Relaxed structures: CuInNF

In CuInNF, every In atom was replaced by Al, Sc or Bi. Each began in the structure of CuInNF, and the atoms and the lattice relaxed within its symmetry.

CuInNF (P3m1), unstable to distortion according to a learned potential, relaxed in PBEsol (ABINIT):
{"group": "P3m1", "cell": {"a": 3.572, "c": 5.493}, "sites": [["Cu", "1a", 0, 0, 0.5519], ["F", "1c", "2/3", "1/3", 0.3582], ["In", "1c", "2/3", "1/3", 0.9576], ["N", "1a", 0, 0, 0.8929]]}

CuInNF (P3m1), unstable to distortion according to a learned potential, relaxed in BLYP (VASP):
{"group": "P3m1", "cell": {"a": 3.646, "c": 5.809}, "sites": [["Cu", "1a", 0, 0, 0.5582], ["F", "1c", "2/3", "1/3", 0.3494], ["In", "1c", "2/3", "1/3", 0.9652], ["N", "1a", 0, 0, 0.8878]]}

CuInNF (P3m1), unstable to distortion according to a learned potential, relaxed in MS2 (GPAW):
{"group": "P3m1", "cell": {"a": 3.591, "c": 5.442}, "sites": [["Cu", "1a", 0, 0, 0.5542], ["F", "1c", "2/3", "1/3", 0.3528], ["In", "1c", "2/3", "1/3", 0.9521], ["N", "1a", 0, 0, 0.9016]]}

CuInNF (P3m1), unstable to distortion according to a learned potential, relaxed in WC (SIESTA):
{"group": "P3m1", "cell": {"a": 3.593, "c": 5.456}, "sites": [["Cu", "1a", 0, 0, 0.5454], ["F", "1c", "2/3", "1/3", 0.3649], ["In", "1c", "2/3", "1/3", 0.9566], ["N", "1a", 0, 0, 0.8938]]}

CuAlNF (P3m1), unstable to distortion according to a learned potential, relaxed in PBEsol (ABINIT):
{"group": "P3m1", "cell": {"a": 3.117, "c": 5.569}, "sites": [["Al", "1c", "2/3", "1/3", 0.9791], ["Cu", "1a", 0, 0, 0.5698], ["F", "1c", "2/3", "1/3", 0.3045], ["N", "1a", 0, 0, 0.9071]]}

CuAlNF (P3m1), unstable to distortion according to a learned potential, relaxed in BLYP (VASP):
{"group": "P3m1", "cell": {"a": 3.164, "c": 5.779}, "sites": [["Al", "1c", "2/3", "1/3", 0.9815], ["Cu", "1a", 0, 0, 0.5735], ["F", "1c", "2/3", "1/3", 0.2975], ["N", "1a", 0, 0, 0.9081]]}

CuAlNF (P3m1), unstable to distortion according to a learned potential, relaxed in MS2 (GPAW):
{"group": "P3m1", "cell": {"a": 3.11, "c": 5.625}, "sites": [["Al", "1c", "2/3", "1/3", 0.9788], ["Cu", "1a", 0, 0, 0.5711], ["F", "1c", "2/3", "1/3", 0.3021], ["N", "1a", 0, 0, 0.9087]]}

CuAlNF (P3m1), unstable to distortion according to a learned potential, relaxed in WC (SIESTA):
{"group": "P3m1", "cell": {"a": 3.124, "c": 5.557}, "sites": [["Al", "1c", "2/3", "1/3", 0.9771], ["Cu", "1a", 0, 0, 0.5665], ["F", "1c", "2/3", "1/3", 0.3094], ["N", "1a", 0, 0, 0.9077]]}

CuScNF (P3m1), unstable to distortion according to a learned potential, relaxed in PBEsol (ABINIT):
{"group": "P3m1", "cell": {"a": 3.451, "c": 5.605}, "sites": [["Cu", "1a", 0, 0, 0.5638], ["F", "1c", "2/3", "1/3", 0.3337], ["N", "1a", 0, 0, 0.8911], ["Sc", "1c", "2/3", "1/3", 0.972]]}

CuScNF (P3m1), unstable to distortion according to a learned potential, relaxed in BLYP (VASP):
{"group": "P3m1", "cell": {"a": 3.53, "c": 5.838}, "sites": [["Cu", "1a", 0, 0, 0.5698], ["F", "1c", "2/3", "1/3", 0.3252], ["N", "1a", 0, 0, 0.8921], ["Sc", "1c", "2/3", "1/3", 0.9736]]}

CuScNF (P3m1), unstable to distortion according to a learned potential, relaxed in MS2 (GPAW):
{"group": "P3m1", "cell": {"a": 3.485, "c": 5.619}, "sites": [["Cu", "1a", 0, 0, 0.5648], ["F", "1c", "2/3", "1/3", 0.331], ["N", "1a", 0, 0, 0.8951], ["Sc", "1c", "2/3", "1/3", 0.9697]]}

CuScNF (P3m1), unstable to distortion according to a learned potential, relaxed in WC (SIESTA):
{"group": "P3m1", "cell": {"a": 3.459, "c": 5.58}, "sites": [["Cu", "1a", 0, 0, 0.5585], ["F", "1c", "2/3", "1/3", 0.3375], ["N", "1a", 0, 0, 0.8923], ["Sc", "1c", "2/3", "1/3", 0.9724]]}

CuBiNF (P3m1), unstable to distortion according to a learned potential, relaxed in r2SCAN (VASP):
{"group": "P3m1", "cell": {"a": 3.38, "c": 6.838}, "sites": [["Bi", "1c", "2/3", "1/3", 0.9874], ["Cu", "1a", 0, 0, 0.5461], ["F", "1c", "2/3", "1/3", 0.4101], ["N", "1a", 0, 0, 0.8169]]}

CuBiNF (P3m1), unstable to distortion according to a learned potential, relaxed in PBEsol (ABINIT):
{"group": "P3m1", "cell": {"a": 3.366, "c": 6.793}, "sites": [["Bi", "1c", "2/3", "1/3", 0.9903], ["Cu", "1a", 0, 0, 0.5465], ["F", "1c", "2/3", "1/3", 0.4086], ["N", "1a", 0, 0, 0.8152]]}

CuBiNF (P3m1), unstable to distortion according to a learned potential, relaxed in BLYP (VASP):
{"group": "P3m1", "cell": {"a": 3.528, "c": 6.898}, "sites": [["Bi", "1c", "2/3", "1/3", 0.9865], ["Cu", "1a", 0, 0, 0.5468], ["F", "1c", "2/3", "1/3", 0.4072], ["N", "1a", 0, 0, 0.8202]]}

CuBiNF (P3m1), unstable to distortion according to a learned potential, relaxed in MS2 (GPAW):
{"group": "P3m1", "cell": {"a": 3.337, "c": 6.854}, "sites": [["Bi", "1c", "2/3", "1/3", 0.9917], ["Cu", "1a", 0, 0, 0.5472], ["F", "1c", "2/3", "1/3", 0.404], ["N", "1a", 0, 0, 0.8177]]}

CuBiNF (P3m1), unstable to distortion according to a learned potential, relaxed in WC (SIESTA):
{"group": "P3m1", "cell": {"a": 3.407, "c": 6.76}, "sites": [["Bi", "1c", "2/3", "1/3", 0.9946], ["Cu", "1a", 0, 0, 0.5431], ["F", "1c", "2/3", "1/3", 0.4074], ["N", "1a", 0, 0, 0.8155]]}

CuBiNF (P3m1), held on the lattice of CuInNF, relaxed in r2SCAN (VASP):
{"group": "P3m1", "cell": {"a": 3.578, "c": 5.504}, "sites": [["Bi", "1c", "2/3", "1/3", 0.9969], ["Cu", "1a", 0, 0, 0.4706], ["F", "1c", "2/3", "1/3", 0.4727], ["N", "1a", 0, 0, 0.8204]]}

CuBiNF (P3m1), held on the lattice of CuInNF, relaxed in PBEsol (ABINIT):
{"group": "P3m1", "cell": {"a": 3.572, "c": 5.493}, "sites": [["Bi", "1c", "2/3", "1/3", 0.0002], ["Cu", "1a", 0, 0, 0.471], ["F", "1c", "2/3", "1/3", 0.4727], ["N", "1a", 0, 0, 0.8167]]}

CuBiNF (P3m1), held on the lattice of CuInNF, relaxed in BLYP (VASP):
{"group": "P3m1", "cell": {"a": 3.646, "c": 5.809}, "sites": [["Bi", "1c", "2/3", "1/3", 0.996], ["Cu", "1a", 0, 0, 0.5027], ["F", "1c", "2/3", "1/3", 0.4337], ["N", "1a", 0, 0, 0.8282]]}

CuBiNF (P3m1), held on the lattice of CuInNF, relaxed in MS2 (GPAW):
{"group": "P3m1", "cell": {"a": 3.591, "c": 5.441}, "sites": [["Bi", "1c", "2/3", "1/3", 0.9993], ["Cu", "1a", 0, 0, 0.4598], ["F", "1c", "2/3", "1/3", 0.4824], ["N", "1a", 0, 0, 0.8191]]}

CuBiNF (P3m1), held on the lattice of CuInNF, relaxed in WC (SIESTA):
{"group": "P3m1", "cell": {"a": 3.593, "c": 5.457}, "sites": [["Bi", "1c", "2/3", "1/3", 0.0027], ["Cu", "1a", 0, 0, 0.4627], ["F", "1c", "2/3", "1/3", 0.481], ["N", "1a", 0, 0, 0.8142]]}
